Relaxed structures: Ti5NbC2

In Ti5NbC2, every Nb atom was replaced by V, Hf, Ta or W. Each began in the structure of Ti5NbC2, and the atoms and the lattice relaxed within its symmetry.

Ti5NbC2 (Pm), relaxed in PBEsol (GPAW):
{"group": "Pm", "cell": {"a": 3.058, "b": 4.192, "c": 8.96, "beta": 94.45}, "sites": [["C", "1a", 0.7986, 0, 0.4964], ["C", "1b", 0.2045, 0.5, 0.0069], ["Nb", "1b", 0.6663, 0.5, 0.8392], ["Ti", "1a", 0.18, 0, 0.9948], ["Ti", "1a", 0.2682, 0, 0.3395], ["Ti", "1a", 0.3326, 0, 0.6559], ["Ti", "1b", 0.7316, 0.5, 0.1614], ["Ti", "1b", 0.8183, 0.5, 0.5059]]}
